Crystal record: Ba2Pd4PSi3 (P4mm)

Ba2Pd4PSi3 was built from Ba2Pd4PAs3 (P4mm; itself made from BaPd2As2 by substitution) by replacing As by Si.

Method
The geometry is from PBE (VASP, 500 eV cutoff) under symmetry constraints. Values from the machine-learned potential PET-OMat-S follow a separate relaxation.

Computing times, on virtual CPUs of a shared server
Method | k-points | One run
PBE (VASP) | 7×7×3 | 2.5 min on 1 CPU
PET-OMat-S | n/a | under 1 s on 1 CPU
One run is the wall time to compute the 10-atom cell from scratch, at fixed geometry with those k-points, plus any analysis of its bands, orbitals and charges, which differs between methods.

The density of states is a broadened average over interpolated bands, and can be 20% or more from the value at the Fermi level itself. The formation energy's elemental references include orthorhombic P. A review of the runs doubts the density of states, as the k-mesh, or the interpolation on it, may be too coarse.

Structure
The crystal is tetragonal (P4mm). Its primitive cell in JSON:
{"lattice_angstrom": [[0.0, -3.1373, 3.1373], [0.0, 3.1373, 3.1373], [-10.2487, 0.0, 0.0]], "species": ["P", "Si", "Si", "Si", "Pd", "Pd", "Pd", "Pd", "Ba", "Ba"], "fractional": [[0.5, 0.5, 0.8833], [0.5, 0.5, 0.3739], [0.5, 0.5, 0.1262], [0.5, 0.5, 0.6296], [0.5, 0.0, 0.247], [0.0, 0.5, 0.247], [0.5, 0.0, 0.7498], [0.0, 0.5, 0.7498], [0.0, 0.0, 0.9949], [0.0, 0.0, 0.4987]]}

Properties
Property | PBE | PET-OMat-S
Formation energy (eV/atom) | −0.659 | −0.673
Volume per atom (Å³) | 20.17 | 20.21
Bulk modulus (GPa) | n/a | 77
Density of states at E_F (states/eV per atom) | 0.44 | n/a

It has no band gap in PBE.

Stability
At 0 K, PET-OMat-S finds no imaginary vibration in a supercell of 40 atoms.